Relaxed structures: TlInBi2

In TlInBi2, every In atom was replaced by Al, Ga or Au. Each began in the structure of TlInBi2, and the atoms and the lattice relaxed within its symmetry.

TlGaBi2 (P4/mmm), held on the lattice of TlInBi2, relaxed in PBE (Quantum ESPRESSO):
{"group": "P4/mmm", "cell": {"a": 4.903, "c": 5.2}, "sites": [["Bi", "2e", 0, 0.5, 0.5], ["Ga", "1a", 0, 0, 0], ["Tl", "1c", 0.5, 0.5, 0]]}
